WRu2Ag (Fm-3m)

WRu2Ag was derived from WRu2Al (Fm-3m; itself made from NbRu2Al by substitution) by replacing Al by Ag.

How was it computed?
We optimised the atoms and lattice with plane-wave PBEsol in our DFT code, keeping the symmetry. For comparison we relaxed it with the machine-learned potential PET-MAD-S 1.6 and PBE (Quantum ESPRESSO).

Computing times, on virtual CPUs of a shared Intel Xeon (Granite Rapids) server
Method | k-points | One run
PBEsol (our DFT code) | 11×11×11 | 20 s on 1 CPU
PBE (Quantum ESPRESSO) | 11×11×11 | not given
r2SCAN+SOC (our DFT code) | 11×11×11 | 3 min on 1 CPU
PET-MAD-S 1.6 | n/a | under 1 s on 1 CPU
One run is the wall time to compute the 4-atom cell from scratch, at fixed geometry with those k-points, plus any analysis of its bands, orbitals and charges, which differs between methods.

A machine-learned potential finds that this structure, once disturbed, distorts and gains at least 28 meV per atom. The density of states is a broadened average over interpolated bands, and can be 20% or more from the value at the Fermi level itself.

Where are the atoms?
data_WRu2Ag
_symmetry_space_group_name_H-M 'Fm-3m'
_symmetry_Int_Tables_number 225
_cell_length_a 6.167
_cell_length_b 6.167
_cell_length_c 6.167
_cell_angle_alpha 90
_cell_angle_beta 90
_cell_angle_gamma 90
loop_
_atom_site_label
_atom_site_fract_x
_atom_site_fract_y
_atom_site_fract_z
Ag1 0 0 0
Ru1 0.25 0.25 0.25
W1 0 0 0.5

What is known of its stability?
At 0 K, PBEsol finds no imaginary vibration at the zone centre. In PBEsol it is unstable against its elements.

What does the calculation predict?
Formation energy (eV/atom): PBEsol gives 0.361, PET-MAD-S 1.6 gives 0.292, PBE gives 0.366
Volume per atom (Å³): PBEsol gives 14.66, PET-MAD-S 1.6 gives 14.69, PBE gives 15.19
Bulk modulus (GPa): PBEsol gives 277, PET-MAD-S 1.6 gives 299
Density of states at E_F (states/eV per atom): PBEsol gives 0.94, PBE gives 0.97
Shear modulus (GPa): PBEsol gives 64, PET-MAD-S 1.6 gives 92
Highest phonon at Γ (cm⁻¹): PBEsol gives 230, PET-MAD-S 1.6 gives 215

It has no band gap in PBEsol, and the states at the Fermi level are mainly Ru d.